Crystal record: Ag2LaYSe4 (P2/m)

Ag2LaYSe4 was built from Na2LaYSe4 (P2/m) by replacing Na by Ag.

Method
The geometry is from r2SCAN (our DFT code, 500 eV cutoff) under symmetry constraints. Single-point runs followed with the hybrid HSE06 (VASP). Values from PBEsol (our DFT code) follow a separate relaxation.

Computing times, on virtual CPUs of a shared AMD EPYC server
Method | k-points | One run
r2SCAN (our DFT code) | 4×6×4 | 51 s on 1 CPU
PBEsol (our DFT code) | 4×6×4 | 39 s on 1 CPU
r2SCAN+D3(BJ) (our DFT code) | 4×6×4 | 32 s on 1 CPU
MGGAC (VASP) | 4×6×4 | not given
r2SCAN0 (VASP) | 2×3×2 | not given
HSE06 (VASP) | 2×3×2 | not given
One run is the wall time to compute the 8-atom cell from scratch, at fixed geometry with those k-points, plus any analysis of its bands, orbitals and charges, which differs between methods.

A machine-learned potential finds that this structure, once disturbed, distorts and gains at least 52 meV per atom.

Structure
The crystal is monoclinic (P2/m). Its primitive cell in extended XYZ format, in Å:
8
Lattice="7.4154 0 -0.0363 0 4.2696 0 -2.5022 0 6.378" pbc="T T T"
Ag 0 0 0
Ag 3.708 2.135 -0.018
Se 0.074 0 4.791
Se 4.839 0 1.55
Se 1.284 2.135 1.578
Se 3.629 2.135 4.763
Y 2.457 0 3.171
La -1.251 2.135 3.189

La has 6 Se at 2.98 to 3.00 Å; Y has 6 Se at 2.88 to 2.91 Å; Ag has 6 Se at 2.88 to 3.03 Å.

Properties
Property | r2SCAN | HSE06 | PBEsol
Band gap (eV) | 1.99 | 2.47 | 1.47
Formation energy (eV/atom) | −1.421 | n/a | −1.180
Volume per atom (Å³) | 25.19 | n/a | 23.83
Bulk modulus (GPa) | n/a | n/a | 65
Long-wavelength refractive index | 2.80 | n/a | 3.14
Shear modulus (GPa) | n/a | n/a | 18

In r2SCAN the gap is indirect. r2SCAN0 typically makes a semiconductor's gap 0.7 eV too wide. The hybrid r2SCAN0 in the program VASP disagrees on the band gap, giving 3.48 eV.

Stability
At 0 K, r2SCAN finds a vibration that is very soft or unstable.